Crystal record: Gd2Pr3Ni2 (C2/c)

The starting structure is that of Pr5Co2 (C2/c), with the Pr on one of its sites replaced by Gd, and Co replaced by Ni.

Method
VASP relaxed the atoms and the lattice in PBE+U, with PBE PAW potentials (Ni_pv, Pr_3, Gd), a 520 eV cutoff, Gaussian smearing of 0.1 eV, U = 6 eV on Gd f and 5×5×4 k-points along the computed cell's own vectors. The spins are collinear and spin–orbit coupling is left out, so no moment has an orbital part. An atom's moment is the part within a sphere round it, so the atoms' moments needn't add up to the cell's. In a test, a search of spin orders like the one below ended with antiparallel spins for three in four known antiferromagnets, and with parallel ones for seven in eight ferromagnets.

Computing times, on virtual CPUs of a shared server
Method | k-points | Work | Runs | Total CPU time
PBE+U (VASP) | 5×5×4 | 1 cell of 14 atoms, relaxed | 7 | 56 h
A total includes any relaxation, mostly from another method's geometry, and further runs for band edges, spin states, other properties or references, whose cells and meshes can differ.

The 4f electrons of Pr are frozen in the core, as in Pr³⁺, so no computed moment includes theirs. By Hund's rules the free ion has 3.2 μB, from spin and orbit together, and a crystal's field can lower that. The PBE+U formation energy is against the pure elements, each relaxed by the same method, and has no fitted corrections. In a test on known compounds, such values lay typically 0.05 eV per atom from measured enthalpies, and over 0.18 in one case of ten. It doesn't show whether the crystal is stable against other compounds.

Structure
The crystal is monoclinic, C2/c (No. 15), with a = 16.995 Å, b = 6.512 Å, c = 7.056 Å, β = 96.4°. These and the sites are of the conventional cell, and the computed one has 14 atoms.

Element | Site | Position | Spin moment in PBE+U, without the 4f electrons of Pr (μB)
Ni | 8f | 0.1086, 0.7013, 0.0731 | −0.03
Pr | 8f | 0.2152, 0.4309, 0.3109 | 0.02
Pr | 4e | 0, 0.4295, 1/4 | 0.04
Gd | 8f | 0.4067, 0.4023, 0.0811 | 7.03

Results
Net spin moment of the 14-atom cell, without the 4f electrons of Pr: PBE+U gives 30.66 μB
Formation energy: PBE+U gives −0.181 eV/atom
Volume: PBE+U gives 27.71 Å³ per atom

In PBE+U the state given has parallel spins, and no gap or one of under 0.1 eV. Its spins started with sizes of 1.5 μB on Ni and 7 μB on Gd. The crystal was first relaxed from a start with the spin of Gd opposed to those of the 3d metals, and two other patterns of signs were then tried at that geometry. The first state is the one given. The nearest other had antiparallel spins that cancel, and lay 17 meV per atom of Gd above it. An order that wasn't tried may lie lower. The relaxation kept the symmetry of the atoms and their starting spins. Any distortions of under 0.02 Å were then averaged out.